Relaxed structures: GaSe

In GaSe, one Se atom in 14 (site 2 of 2) was replaced by Al, Zn or Te. All runs used one cell of 28 atoms, in which the atoms and the lattice relaxed.

Al substituting for Se (site 2 of 2) in GaSe (R3m), 1 in 14, relaxed in r2SCAN+D3(BJ) (VASP):
{"group": "R3", "cell": {"a": 10.078, "c": 23.26}, "sites": [["Al", "3a", 0, 0, 0.7572], ["Ga", "3a", 0, 0, 0.2784], ["Ga", "3a", 0, 0, 0.3824], ["Ga", "9b", 0.0417, 0.2346, 0.0505], ["Ga", "9b", 0.046, 0.2365, 0.9462], ["Ga", "9b", 0.1335, 0.7166, 0.3885], ["Ga", "9b", 0.139, 0.7141, 0.2824], ["Se", "3a", 0, 0, 0.5691], ["Se", "9b", 0.0394, 0.2302, 0.4321], ["Se", "9b", 0.0476, 0.2395, 0.2317], ["Se", "9b", 0.1436, 0.7062, 0.7668], ["Se", "9b", 0.1438, 0.7126, 0.5635]]}

Al substituting for Se (site 2 of 2) in GaSe (R3m), 1 in 14, relaxed in rev-vdW-DF2 (VASP):
{"group": "R3", "cell": {"a": 10.18, "c": 23.044}, "sites": [["Al", "3a", 0, 0, 0.6272], ["Ga", "3a", 0, 0, 0.1338], ["Ga", "3a", 0, 0, 0.2395], ["Ga", "9b", 0.0424, 0.2348, 0.908], ["Ga", "9b", 0.0465, 0.2368, 0.8019], ["Ga", "9b", 0.1394, 0.7147, 0.2477], ["Ga", "9b", 0.1413, 0.7132, 0.1389], ["Se", "3a", 0, 0, 0.4218], ["Se", "9b", 0.0394, 0.23, 0.2905], ["Se", "9b", 0.0488, 0.2405, 0.0864], ["Se", "9b", 0.1441, 0.7068, 0.6256], ["Se", "9b", 0.1446, 0.7127, 0.4177]]}

Zn substituting for Se (site 2 of 2) in GaSe (R3m), 1 in 14, spin-polarized, relaxed in r2SCAN+D3(BJ) (VASP):
{"group": "R3", "cell": {"a": 10.017, "c": 23.69}, "sites": [["Ga", "3a", 0, 0, 0.281], ["Ga", "3a", 0, 0, 0.3835], ["Ga", "9b", 0.0427, 0.2357, 0.0506], ["Ga", "9b", 0.0463, 0.237, 0.948], ["Ga", "9b", 0.131, 0.7179, 0.3849], ["Ga", "9b", 0.1387, 0.7153, 0.2818], ["Se", "3a", 0, 0, 0.5701], ["Se", "9b", 0.0421, 0.2335, 0.4328], ["Se", "9b", 0.0458, 0.2374, 0.2329], ["Se", "9b", 0.1424, 0.7082, 0.7664], ["Se", "9b", 0.1441, 0.7129, 0.5655], ["Zn", "3a", 0, 0, 0.749]]}

Zn substituting for Se (site 2 of 2) in GaSe (R3m), 1 in 14, spin-polarized, relaxed in rev-vdW-DF2 (VASP):
{"group": "R3", "cell": {"a": 10.124, "c": 23.561}, "sites": [["Ga", "3a", 0, 0, 0.1369], ["Ga", "3a", 0, 0, 0.2408], ["Ga", "9b", 0.043, 0.2356, 0.9081], ["Ga", "9b", 0.0465, 0.237, 0.8041], ["Ga", "9b", 0.1341, 0.7171, 0.2433], ["Ga", "9b", 0.1399, 0.7147, 0.1382], ["Se", "3a", 0, 0, 0.4241], ["Se", "9b", 0.0416, 0.2331, 0.2914], ["Se", "9b", 0.0463, 0.2379, 0.088], ["Se", "9b", 0.1427, 0.7084, 0.6252], ["Se", "9b", 0.1442, 0.713, 0.4205], ["Zn", "3a", 0, 0, 0.6146]]}

Te substituting for Se (site 2 of 2) in GaSe (R3m), 1 in 14, relaxed in r2SCAN+D3(BJ) (VASP):
{"group": "R3", "cell": {"a": 9.993, "c": 24.208}, "sites": [["Ga", "3a", 0, 0, 0.6188], ["Ga", "3a", 0, 0, 0.7193], ["Ga", "9b", 0.0496, 0.8088, 0.3843], ["Ga", "9b", 0.051, 0.8035, 0.2841], ["Ga", "9b", 0.1411, 0.4298, 0.6179], ["Ga", "9b", 0.142, 0.4285, 0.7183], ["Se", "3a", 0, 0, 0.4302], ["Se", "9b", 0.0435, 0.8091, 0.9036], ["Se", "9b", 0.0471, 0.8083, 0.0987], ["Se", "9b", 0.1421, 0.4284, 0.4331], ["Se", "9b", 0.1431, 0.433, 0.2368], ["Te", "3a", 0, 0, 0.229]]}

Te substituting for Se (site 2 of 2) in GaSe (R3m), 1 in 14, relaxed in rev-vdW-DF2 (VASP):
{"group": "R3", "cell": {"a": 10.091, "c": 24.134}, "sites": [["Ga", "3a", 0, 0, 0.6179], ["Ga", "3a", 0, 0, 0.7197], ["Ga", "9b", 0.0498, 0.809, 0.3849], ["Ga", "9b", 0.0511, 0.8036, 0.2835], ["Ga", "9b", 0.1411, 0.4299, 0.6174], ["Ga", "9b", 0.1421, 0.4285, 0.719], ["Se", "3a", 0, 0, 0.432], ["Se", "9b", 0.0435, 0.809, 0.9019], ["Se", "9b", 0.0473, 0.8082, 0.1004], ["Se", "9b", 0.1421, 0.4286, 0.4348], ["Se", "9b", 0.143, 0.4329, 0.235], ["Te", "3a", 0, 0, 0.2274]]}
